Relaxed structures: Au2AgIn2Sn

In Au2AgIn2Sn, one Sn atom in 4 was replaced by Ge, Pd or Bi. All runs used one cell of 24 atoms, in which the atoms and the lattice relaxed.

Au2AgIn2Sn (P-4m2), relaxed in r2SCAN+D3(BJ)-ATM:
{"group": "P-4m2", "cell": {"a": 4.651, "c": 6.344}, "sites": [["Ag", "1d", 0, 0, 0.5], ["Au", "2g", 0, 0.5, 0.7516], ["In", "1b", 0.5, 0.5, 0], ["In", "1c", 0.5, 0.5, 0.5], ["Sn", "1a", 0, 0, 0]]}

Au2AgIn2Sn (P-4m2), relaxed in HSEsol:
{"group": "P-4m2", "cell": {"a": 4.62, "c": 6.306}, "sites": [["Ag", "1d", 0, 0, 0.5], ["Au", "2g", 0, 0.5, 0.7529], ["In", "1b", 0.5, 0.5, 0], ["In", "1c", 0.5, 0.5, 0.5], ["Sn", "1a", 0, 0, 0]]}

Ge substituting for Sn in Au2AgIn2Sn (P-4m2), 1 in 4, relaxed in r2SCAN:
{"group": "I-4m2", "cell": {"a": 9.223, "c": 12.898}, "sites": [["Ag", "2c", 0, 0.5, 0.25], ["Ag", "2d", 0, 0.5, 0.75], ["Ag", "4e", 0, 0, 0.2669], ["Au", "8i", 0, 0.2341, 0.1294], ["Au", "8i", 0, 0.2596, 0.616], ["Ge", "2a", 0, 0, 0], ["In", "8g", 0.2424, 0.2424, 0], ["In", "8h", 0.2449, 0.2551, 0.75], ["Sn", "2b", 0, 0, 0.5], ["Sn", "4f", 0, 0.5, 0.0169]]}

Ge substituting for Sn in Au2AgIn2Sn (P-4m2), 1 in 4, relaxed in PBEsol:
{"group": "I-4m2", "cell": {"a": 9.157, "c": 12.8}, "sites": [["Ag", "2c", 0, 0.5, 0.25], ["Ag", "2d", 0, 0.5, 0.75], ["Ag", "4e", 0, 0, 0.2674], ["Au", "8i", 0, 0.2337, 0.13], ["Au", "8i", 0, 0.26, 0.6165], ["Ge", "2a", 0, 0, 0], ["In", "8g", 0.2425, 0.2425, 0], ["In", "8h", 0.2448, 0.2552, 0.75], ["Sn", "2b", 0, 0, 0.5], ["Sn", "4f", 0, 0.5, 0.0176]]}

Ge substituting for Sn in Au2AgIn2Sn (P-4m2), 1 in 4, relaxed in r2SCAN+D3(BJ)-ATM:
{"group": "I-4m2", "cell": {"a": 9.176, "c": 12.868}, "sites": [["Ag", "2c", 0, 0.5, 0.25], ["Ag", "2d", 0, 0.5, 0.75], ["Ag", "4e", 0, 0, 0.2679], ["Au", "8i", 0, 0.2335, 0.1299], ["Au", "8i", 0, 0.2602, 0.6156], ["Ge", "2a", 0, 0, 0], ["In", "8g", 0.242, 0.242, 0], ["In", "8h", 0.2445, 0.2555, 0.75], ["Sn", "2b", 0, 0, 0.5], ["Sn", "4f", 0, 0.5, 0.018]]}

Ge substituting for Sn in Au2AgIn2Sn (P-4m2), 1 in 4, relaxed in HSE06:
{"group": "I-4m2", "cell": {"a": 9.267, "c": 12.895}, "sites": [["Ag", "2c", 0, 0.5, 0.25], ["Ag", "2d", 0, 0.5, 0.75], ["Ag", "4e", 0, 0, 0.2626], ["Au", "8i", 0, 0.237, 0.1267], ["Au", "8i", 0, 0.257, 0.6172], ["Ge", "2a", 0, 0, 0], ["In", "8g", 0.2438, 0.2438, 0], ["In", "8h", 0.2466, 0.2534, 0.75], ["Sn", "2b", 0, 0, 0.5], ["Sn", "4f", 0, 0.5, 0.0128]]}

Pd substituting for Sn in Au2AgIn2Sn (P-4m2), 1 in 4, relaxed in r2SCAN:
{"group": "I-4m2", "cell": {"a": 9.032, "c": 13.284}, "sites": [["Ag", "2c", 0, 0.5, 0.25], ["Ag", "2d", 0, 0.5, 0.75], ["Ag", "4e", 0, 0, 0.2758], ["Au", "8i", 0, 0.2353, 0.858], ["Au", "8i", 0, 0.2645, 0.3934], ["In", "8g", 0.2243, 0.2243, 0], ["In", "8h", 0.2341, 0.2659, 0.25], ["Pd", "2a", 0, 0, 0], ["Sn", "2b", 0, 0, 0.5], ["Sn", "4f", 0, 0.5, 0.5261]]}

Pd substituting for Sn in Au2AgIn2Sn (P-4m2), 1 in 4, relaxed in PBEsol:
{"group": "I-4m2", "cell": {"a": 8.938, "c": 13.246}, "sites": [["Ag", "2c", 0, 0.5, 0.25], ["Ag", "2d", 0, 0.5, 0.75], ["Ag", "4e", 0, 0, 0.2796], ["Au", "8i", 0, 0.2318, 0.8563], ["Au", "8i", 0, 0.2673, 0.3946], ["In", "8g", 0.2232, 0.2232, 0], ["In", "8h", 0.2329, 0.2671, 0.25], ["Pd", "2a", 0, 0, 0], ["Sn", "2b", 0, 0, 0.5], ["Sn", "4f", 0, 0.5, 0.5305]]}

Pd substituting for Sn in Au2AgIn2Sn (P-4m2), 1 in 4, relaxed in r2SCAN+D3(BJ)-ATM:
{"group": "I-4m2", "cell": {"a": 8.991, "c": 13.242}, "sites": [["Ag", "2c", 0, 0.5, 0.25], ["Ag", "2d", 0, 0.5, 0.75], ["Ag", "4e", 0, 0, 0.2763], ["Au", "8i", 0, 0.2347, 0.8578], ["Au", "8i", 0, 0.265, 0.3937], ["In", "8g", 0.2244, 0.2244, 0], ["In", "8h", 0.2339, 0.2661, 0.25], ["Pd", "2a", 0, 0, 0], ["Sn", "2b", 0, 0, 0.5], ["Sn", "4f", 0, 0.5, 0.5269]]}

Pd substituting for Sn in Au2AgIn2Sn (P-4m2), 1 in 4, relaxed in HSE06:
{"group": "I-4m2", "cell": {"a": 9.054, "c": 13.344}, "sites": [["Ag", "2c", 0, 0.5, 0.25], ["Ag", "2d", 0, 0.5, 0.75], ["Ag", "4e", 0, 0, 0.2745], ["Au", "8i", 0, 0.2372, 0.8594], ["Au", "8i", 0, 0.2633, 0.3931], ["In", "8g", 0.2248, 0.2248, 0], ["In", "8h", 0.2348, 0.2652, 0.25], ["Pd", "2a", 0, 0, 0], ["Sn", "2b", 0, 0, 0.5], ["Sn", "4f", 0, 0.5, 0.524]]}

Bi substituting for Sn in Au2AgIn2Sn (P-4m2), 1 in 4, relaxed in r2SCAN:
{"group": "I-4m2", "cell": {"a": 9.344, "c": 12.865}, "sites": [["Ag", "2c", 0, 0.5, 0.25], ["Ag", "2d", 0, 0.5, 0.75], ["Ag", "4e", 0, 0, 0.2487], ["Au", "8i", 0, 0.249, 0.6257], ["Au", "8i", 0, 0.2574, 0.1256], ["Bi", "2a", 0, 0, 0], ["In", "8g", 0.2481, 0.2481, 0.5], ["In", "8h", 0.2495, 0.2505, 0.25], ["Sn", "2b", 0, 0, 0.5], ["Sn", "4f", 0, 0.5, 0.5034]]}

Bi substituting for Sn in Au2AgIn2Sn (P-4m2), 1 in 4, relaxed in PBEsol:
{"group": "I-4m2", "cell": {"a": 9.281, "c": 12.743}, "sites": [["Ag", "2c", 0, 0.5, 0.25], ["Ag", "2d", 0, 0.5, 0.75], ["Ag", "4e", 0, 0, 0.2493], ["Au", "8i", 0, 0.2494, 0.626], ["Au", "8i", 0, 0.2566, 0.1264], ["Bi", "2a", 0, 0, 0], ["In", "8g", 0.2483, 0.2483, 0.5], ["In", "8h", 0.2499, 0.2501, 0.25], ["Sn", "2b", 0, 0, 0.5], ["Sn", "4f", 0, 0.5, 0.5027]]}

Bi substituting for Sn in Au2AgIn2Sn (P-4m2), 1 in 4, relaxed in r2SCAN+D3(BJ)-ATM:
{"group": "I-4m2", "cell": {"a": 9.31, "c": 12.796}, "sites": [["Ag", "2c", 0, 0.5, 0.25], ["Ag", "2d", 0, 0.5, 0.75], ["Ag", "4e", 0, 0, 0.2487], ["Au", "8i", 0, 0.2489, 0.6257], ["Au", "8i", 0, 0.2574, 0.1257], ["Bi", "2a", 0, 0, 0], ["In", "8g", 0.2481, 0.2481, 0.5], ["In", "8h", 0.2496, 0.2504, 0.25], ["Sn", "2b", 0, 0, 0.5], ["Sn", "4f", 0, 0.5, 0.5034]]}

Bi substituting for Sn in Au2AgIn2Sn (P-4m2), 1 in 4, relaxed in HSE06:
{"group": "I-4m2", "cell": {"a": 9.371, "c": 12.891}, "sites": [["Ag", "2c", 0, 0.5, 0.25], ["Ag", "2d", 0, 0.5, 0.75], ["Ag", "4e", 0, 0, 0.2495], ["Au", "8i", 0, 0.2495, 0.6244], ["Au", "8i", 0, 0.2565, 0.125], ["Bi", "2a", 0, 0, 0], ["In", "8g", 0.2484, 0.2484, 0.5], ["In", "8h", 0.2497, 0.2503, 0.25], ["Sn", "2b", 0, 0, 0.5], ["Sn", "4f", 0, 0.5, 0.5023]]}

Bi substituting for Sn in Au2AgIn2Sn (P-4m2), 1 in 4, relaxed in HSEsol:
{"group": "I-4m2", "cell": {"a": 9.261, "c": 12.695}, "sites": [["Ag", "2c", 0, 0.5, 0.25], ["Ag", "2d", 0, 0.5, 0.75], ["Ag", "4e", 0, 0, 0.2495], ["Au", "8i", 0, 0.2493, 0.6247], ["Au", "8i", 0, 0.2566, 0.1256], ["Bi", "2a", 0, 0, 0], ["In", "8g", 0.2484, 0.2484, 0.5], ["In", "8h", 0.2499, 0.2501, 0.25], ["Sn", "2b", 0, 0, 0.5], ["Sn", "4f", 0, 0.5, 0.5025]]}
